Nb6Fe6CuZn16 (Fm-3m)

The starting structure is that of Zr6Cu7Zn16 (Fm-3m), with the Cu on one of its sites replaced by Fe, and Zr replaced by Nb.

Method
VASP relaxed the atoms and the lattice in PBE, with PBE PAW potentials (Fe_pv, Cu, Zn, Nb_pv), a 520 eV cutoff, Gaussian smearing of 0.1 eV and 4×4×4 k-points along the computed cell's own vectors. The spins are collinear and spin–orbit coupling is left out, so no moment has an orbital part. An atom's moment is the part within a sphere round it, so the atoms' moments needn't add up to the cell's. In a test, such moments on V to Ni lay typically 0.2 to 0.4 μB from measured ordered moments. In a test, a search of spin orders like the one below ended with antiparallel spins for three in four known antiferromagnets, and with parallel ones for seven in eight ferromagnets.

Computing times, on virtual CPUs of a shared Intel Xeon server
Method | k-points | Work | Runs | Total CPU time
PBE (VASP) | 4×4×4 | 1 cell of 29 atoms, relaxed | 5 | 6.3 h
A total includes any relaxation, mostly from another method's geometry, and further runs for band edges, spin states, other properties or references, whose cells and meshes can differ.

A machine-learned potential finds that the relaxed structure, once disturbed, distorts and gains about 10 meV per atom or more. The PBE formation energy is against the pure elements, each relaxed by the same method, and has no fitted corrections. In a test on known compounds, such values lay typically 0.05 eV per atom from measured enthalpies, and over 0.18 in one case of ten.

Results
Property | Method and value
Net spin moment of the 29-atom cell | PBE gives 13.14 μB
Formation energy | PBE gives 0.045 eV/atom
Volume | PBE gives 14.53 Å³ per atom

In PBE the state given has parallel spins, and no gap or one of under 0.1 eV. Its spins started with sizes of 3 μB on Fe. The crystal was first relaxed from a start with parallel spins, and two other patterns of signs were then tried at that geometry. The first state is the one given. The nearest other had antiparallel spins that don't cancel, with a net moment of 8.43 μB for this cell, and lay 8 meV per atom of Fe above it. So small a difference leaves the true order open. The relaxation kept the symmetry of the atoms and their starting spins. Any distortions of under 0.02 Å were then averaged out.

As the formation energy is positive, the crystal is unstable against its elements in this method.

Structure
The crystal is cubic, Fm-3m (No. 225), with a = 11.901 Å. These and the sites are of the conventional cell, and the computed one has 29 atoms.

Element | Site | Position | Spin moment in PBE (μB)
Fe | 24d | 0, 1/4, 1/4 | 2.25
Cu | 4a | 0, 0, 0 | 0.00
Zn | 32f | 0.1197, 0.1197, 0.1197 | −0.01
Zn | 32f | 0.1630, 0.1630, 0.3370 | 0.00
Nb | 24e | 0, 0, 0.3102 | −0.08